Sc4N3 (I4/mmm)

Sc4N3 was derived from Y4N3 (I4/mmm) by replacing Y by Sc.

How was it computed?
The geometry is from r2SCAN (500 eV cutoff) under symmetry constraints. Values from the hybrid HSE06 and PBEsol follow a separate relaxation.

Computing times, on virtual CPUs of a shared AMD EPYC server
Method | k-points | One run
r2SCAN | 11×11×11 | 66 s on 1 CPU
PBEsol | 11×11×11 | 44 s on 1 CPU
r2SCAN+SOC | 11×11×11 | 2 min on 1 CPU
HSE06 | 9×9×9 | 38 s on 8 CPUs
One run is the wall time to compute the 7-atom cell from scratch, at fixed geometry with those k-points, plus any analysis of its bands, orbitals and charges, which differs between methods.

The resistivity is only the part that phonons cause in a perfect, ordered crystal, by the Boltzmann equation with harmonic phonons and no thermal expansion. In tests, half of 74 compounds measured 1.1 to 2 times r2SCAN's value, or 1.2 to 2.1 times PBEsol's, in part from their defects. A quarter measured more, carbides often several times as much, and a few about a third less than was computed. The mean over directions is the inverse of the mean conductivity, and is near a polycrystal's value. HSE06 tends to make a metal's bands too wide and its moments too large, so a GGA is often nearer to measurement.

What does the calculation predict?
Property | Method and value
Formation energy (eV/atom) | r2SCAN gives −1.857, HSE06 gives −1.768, PBEsol gives −1.774
Volume per atom (Å³) | r2SCAN gives 13.12, HSE06 gives 13.03, PBEsol gives 12.84
Resistivity from phonons at 300 K (mean over directions), in μΩ cm | r2SCAN gives 27.4, PBEsol gives 24.1
Bulk modulus (GPa) | PBEsol gives 170

It has no band gap in r2SCAN, and the states at the Fermi level are mainly Sc d. It has none in HSE06 either.

What is known of its stability?
At 0 K, r2SCAN finds no imaginary vibration in a supercell of 448 atoms.

Where are the atoms?
The crystal is tetragonal (I4/mmm). Its primitive cell in extended XYZ format, in Å:
7
Lattice="-2.2548 2.2548 4.5175 2.2548 -2.2548 4.5175 2.2548 2.2548 -4.5175" pbc="T T T"
N 0 0 0
N 0 2.255 2.259
N 2.255 0 2.259
Sc 0 2.255 0
Sc 2.255 0 0
Sc 0 0 2.155
Sc 0 0 6.88